Relaxed structures: Mn2RuPtP2

Films of Mn2RuPtP2 with (100) faces were cut to different thicknesses. Each has the bulk's composition, and bare surfaces. Indices refer to the conventional cell of the ordered crystal (Pmn21). The in-plane lattice was held at the bulk's, and all atoms relaxed.

The (100) surface of Mn2RuPtP2 (Pmn21), 3.6 Å film, spin-polarized, relaxed in PBEsol:
12
Lattice="6.0985 0 0 0 7.0833 0 0 0 14.8153" pbc="T T F"
P 2.885 0.858 6.249
P 5.971 2.704 6.35
Ru 0.565 0.503 6.649
Pt 3.589 3.058 6.648
Mn 1.36 4.685 6.731
Mn 4.478 5.9 6.662
Mn 4.738 1.143 8.085
Mn 1.621 2.359 8.153
Ru 5.534 4.044 8.166
Pt 2.509 6.6 8.167
P 0.127 6.246 8.466
P 3.214 4.4 8.566

The (100) surface of Mn2RuPtP2 (Pmn21), 5.4 Å film, spin-polarized, relaxed in PBEsol:
18
Lattice="6.0985 0 0 0 7.0833 0 0 0 16.6305" pbc="T T F"
P 2.924 0.779 6.206
Ru 0.638 0.463 6.513
P 6.088 2.663 6.492
Pt 3.684 2.929 6.612
Mn 4.393 6.043 6.638
Mn 1.345 4.604 6.78
Mn 4.874 1.301 8.315
Mn 1.582 2.281 8.315
Ru 5.476 4.167 8.315
P 3.152 4.43 8.315
P 0.048 6.348 8.315
Pt 2.497 6.72 8.315
Mn 1.345 4.604 9.851
Pt 3.684 2.929 10.018
Mn 4.393 6.043 9.993
Ru 0.638 0.463 10.117
P 6.088 2.663 10.139
P 2.924 0.779 10.424

The (100) surface of Mn2RuPtP2 (Pmn21), 7.3 Å film, spin-polarized, relaxed in PBEsol:
24
Lattice="6.0985 0 0 0 7.0833 0 0 0 18.4458" pbc="T T F"
P 2.556 0.376 6.153
P 0.41 2.985 6.237
Pt 4.154 2.027 6.519
Ru 0.396 0.675 6.77
Mn 1.48 5.219 6.782
Mn 4.268 6.139 6.925
P 3.299 4.011 7.472
Ru 5.555 4.021 8.035
Mn 1.718 2.446 8.206
P 6.05 6.299 8.474
Pt 2.494 7.047 8.595
Mn 4.748 1.254 8.819
Mn 1.351 4.796 9.626
Pt 3.604 3.505 9.851
P 0.048 2.757 9.972
Mn 4.381 5.988 10.24
Ru 0.544 0.48 10.41
P 2.799 0.469 10.974
Mn 1.83 2.597 11.521
Mn 4.619 1.678 11.664
Ru 5.703 4.217 11.676
Pt 1.944 5.569 11.927
P 5.689 6.527 12.209
P 3.542 3.918 12.293
